NaAgB2Te4 (I422)

NaAgB2Te4 was derived from NaAgB2Se4 (I422; itself made from NaAlSe2 by substitution) by replacing Se by Te.

PBEsol: plane-wave DFT (VASP), gave the structure
PET-OMat-S: machine-learned potential, relaxed for itself

Computing times, on virtual CPUs of a shared server
Method | k-points | One run
PBEsol (VASP) | 9×9×9 | 4.7 min on 2 CPUs
PET-OMat-S | n/a | under 1 s on 1 CPU
One run is the wall time to compute the 8-atom cell from scratch, at fixed geometry with those k-points, plus any analysis of its bands, orbitals and charges, which differs between methods.

A machine-learned potential finds that this structure, once disturbed, distorts and gains at least 67 meV per atom. The density of states is a broadened average over interpolated bands, and can be 20% or more from the value at the Fermi level itself.

The crystal is tetragonal (I422). Its primitive cell in JSON:
{"lattice_angstrom": [[-3.8519, 3.8519, 3.0186], [3.8519, -3.8519, 3.0186], [3.8519, 3.8519, -3.0186]], "species": ["B", "B", "Na", "Te", "Te", "Te", "Te", "Ag"], "fractional": [[0.0, 0.5, 0.5], [0.5, 0.0, 0.5], [0.5, 0.5, 0.0], [0.9072, 0.0928, 0.5], [0.4072, 0.9072, 0.8143], [0.0928, 0.5928, 0.1857], [0.5928, 0.4072, 0.5], [0.0, 0.0, 0.0]]}

At 0 K, PET-OMat-S finds it unstable, with imaginary vibration at the zone centre (down to 51i cm⁻¹). In PBEsol it is unstable against its elements.

Method | Formation energy (eV/atom) | Volume per atom (Å³) | Density of states at E_F (states/eV per atom)
PBEsol | 0.106 | 22.39 | 0.09
PET-OMat-S | 0.084 | 24.03 | n/a

It has no band gap in PBEsol, and the states at the Fermi level are mainly Te p.